Crystal record: Ta3Nb4Fe (P4/mmm)

The starting structure is a calculated one from the Alexandria database (agm005996766).

How was it computed?
VASP relaxed the cell in PBEsol, with PBE PAW potentials (Fe, Nb_sv, Ta_pv), a 450 eV cutoff, Gaussian smearing of 0.1 eV.

Computing times, on virtual CPUs of a shared Intel Xeon server
Method | k-points | One run
PBEsol (VASP) | 12×12×3 | 4.4 min on 6 CPUs
r2SCAN (VASP) | 12×12×3 | 15 min on 2 CPUs
mBEEF (VASP) | 12×12×3 | 17 min on 2 CPUs
One run is the wall time to compute the 8-atom cell from scratch, at fixed geometry with those k-points, plus any analysis of its bands, orbitals and charges, which differs between methods.

The density of states is a broadened average over interpolated bands, and can be 20% or more from the value at the Fermi level itself. The spins were started parallel.

What does the calculation predict?
Method | Formation energy (eV/atom) | Spin moment per atom (μB) | Volume per atom (Å³) | Density of states within 0.4 eV of E_F (states/eV per atom)
PBEsol | −0.011 | 0.06 | 16.63 | 1.07

It has no band gap in PBEsol, and the states at the Fermi level are mainly Nb d and Ta d. OFR2 in the program VASP has no result, as it failed a test of convergence.

What is known of its stability?
In PBEsol an antiparallel order lies 4 meV per Fe atom lower.

Where are the atoms?
The crystal is tetragonal, P4/mmm (No. 123), with a = 3.210 Å, c = 12.911 Å. Its sites are Fe 1b (0, 0, 1/2); Nb 2h (1/2, 1/2, 0.1307), 2h (1/2, 1/2, 0.3873); Ta 1a (0, 0, 0), 2g (0, 0, 0.2572).